Relaxed structures: TiPt3

In TiPt3, one Ti atom in 8 (site 1 of 2) was replaced by Ag or In. All runs used one cell of 32 atoms, in which the atoms and the lattice relaxed.

Ag substituting for Ti (site 1 of 2) in TiPt3 (P63/mmc), 1 in 8, relaxed in r2SCAN:
{"group": "P-3m1", "cell": {"a": 5.553, "c": 18.158}, "sites": [["Ag", "1a", 0, 0, 0], ["Pt", "3e", 0, 0.5, 0], ["Pt", "3f", 0, 0.5, 0.5], ["Pt", "6i", 0, 0.5, 0.7477], ["Pt", "6i", 0.1671, 0.3342, 0.376], ["Pt", "6i", 0.1682, 0.3364, 0.8709], ["Ti", "1b", 0, 0, 0.5], ["Ti", "2c", 0, 0, 0.2492], ["Ti", "2d", "1/3", "2/3", 0.1226], ["Ti", "2d", "1/3", "2/3", 0.6251]]}

Ag substituting for Ti (site 1 of 2) in TiPt3 (P63/mmc), 1 in 8, relaxed in PBEsol:
{"group": "P-3m1", "cell": {"a": 5.522, "c": 18.049}, "sites": [["Ag", "1a", 0, 0, 0], ["Pt", "3e", 0, 0.5, 0], ["Pt", "3f", 0, 0.5, 0.5], ["Pt", "6i", 0.0001, 0.5, 0.7479], ["Pt", "6i", 0.1672, 0.3344, 0.3759], ["Pt", "6i", 0.1682, 0.3364, 0.8712], ["Ti", "1b", 0, 0, 0.5], ["Ti", "2c", 0, 0, 0.2492], ["Ti", "2d", "1/3", "2/3", 0.1229], ["Ti", "2d", "1/3", "2/3", 0.625]]}

In substituting for Ti (site 1 of 2) in TiPt3 (P63/mmc), 1 in 8, relaxed in r2SCAN:
{"group": "P-3m1", "cell": {"a": 5.563, "c": 18.167}, "sites": [["In", "1a", 0, 0, 0], ["Pt", "3e", 0, 0.5, 0], ["Pt", "3f", 0, 0.5, 0.5], ["Pt", "6i", 0.0003, 0.5002, 0.2525], ["Pt", "6i", 0.167, 0.3339, 0.3761], ["Pt", "6i", 0.1687, 0.3374, 0.871], ["Ti", "1b", 0, 0, 0.5], ["Ti", "2c", 0, 0, 0.25], ["Ti", "2d", "1/3", "2/3", 0.1245], ["Ti", "2d", "1/3", "2/3", 0.6246]]}

In substituting for Ti (site 1 of 2) in TiPt3 (P63/mmc), 1 in 8, relaxed in PBEsol:
{"group": "P-3m1", "cell": {"a": 5.533, "c": 18.067}, "sites": [["In", "1a", 0, 0, 0], ["Pt", "3e", 0, 0.5, 0], ["Pt", "3f", 0, 0.5, 0.5], ["Pt", "6i", 0.0003, 0.5002, 0.2524], ["Pt", "6i", 0.1671, 0.3341, 0.3761], ["Pt", "6i", 0.1688, 0.3376, 0.8711], ["Ti", "1b", 0, 0, 0.5], ["Ti", "2c", 0, 0, 0.2501], ["Ti", "2d", "1/3", "2/3", 0.1246], ["Ti", "2d", "1/3", "2/3", 0.6246]]}
